Relaxed structures: NiGe

The outermost plane of Ge on both faces of a (100) film of NiGe was replaced by Al or Si. The film has 12 atoms in its cell. They relaxed, at the in-plane lattice that an earlier step gave it.

A (100) film of NiGe, about 8 Å thick, with Al for the outermost Ge, relaxed in PBEsol (GPAW):
12
Lattice="3.4303 0 0 0 5.7452 0 0 0 20.2107" pbc="T T F"
Al 2.573 3.581 6.629
Ni 2.573 1.1 7.429
Ni 0.858 4.885 7.579
Ge 0.858 2.345 8.328
Ge 2.573 5.254 9.15
Ni 2.573 1.842 10.093
Ni 0.858 3.903 10.118
Ge 0.858 0.492 11.061
Ge 2.573 3.4 11.883
Ni 2.573 0.86 12.632
Ni 0.858 4.645 12.782
Al 0.858 2.164 13.581

A (100) film of NiGe, about 8 Å thick, with Si for the outermost Ge, relaxed in PBEsol (GPAW):
12
Lattice="3.4303 0 0 0 5.7452 0 0 0 20.2107" pbc="T T F"
Si 2.573 3.404 6.684
Ni 2.573 1.144 7.396
Ni 0.858 4.682 7.484
Ge 0.858 2.306 8.377
Ge 2.573 5.281 9.094
Ni 2.573 1.826 10.117
Ni 0.858 3.919 10.094
Ge 0.858 0.464 11.117
Ge 2.573 3.439 11.834
Ni 2.573 1.064 12.727
Ni 0.858 4.601 12.815
Si 0.858 2.341 13.527
